Hexagonal CaMo2Al9 from first principles

CaMo2Al9 was modelled from CaCo2Al9 (P6/mmm) by replacing Co by Mo.

Method
Structure relaxed by PBE in the program VASP. Relaxed separately: the machine-learned potential SevenNet-l3i5.

Computing times, on virtual CPUs of a shared server
Method | k-points | One run
PBE (VASP) | 5×5×8 | 2.2 min on 1 CPU
SevenNet-l3i5 | n/a | under 1 s on 1 CPU
One run is the wall time to compute the 12-atom cell from scratch, at fixed geometry with those k-points, plus any analysis of its bands, orbitals and charges, which differs between methods.

The cell's proportions changed by 46% as it relaxed. The density of states is a broadened average over interpolated bands, and can be 20% or more from the value at the Fermi level itself.

Structure
The crystal is hexagonal, P6/mmm (No. 191), with a = 8.987 Å, c = 3.001 Å. Its sites are Al 3f (0, 1/2, 0), 6m (0.1844, 0.3688, 1/2); Ca 1a (0, 0, 0); Mo 2c (1/3, 2/3, 0).

Stability
At 0 K, SevenNet-l3i5 finds no imaginary vibration in a supercell of 48 atoms.

Properties
Property | PBE | SevenNet-l3i5
Formation energy (eV/atom) | −0.159 | −0.166
Volume per atom (Å³) | 17.49 | 17.80
Bulk modulus (GPa) | n/a | 93
Density of states within 0.4 eV of E_F (states/eV per atom) | 0.39 | n/a

It has no band gap in PBE, and the states at the Fermi level are mainly Mo d.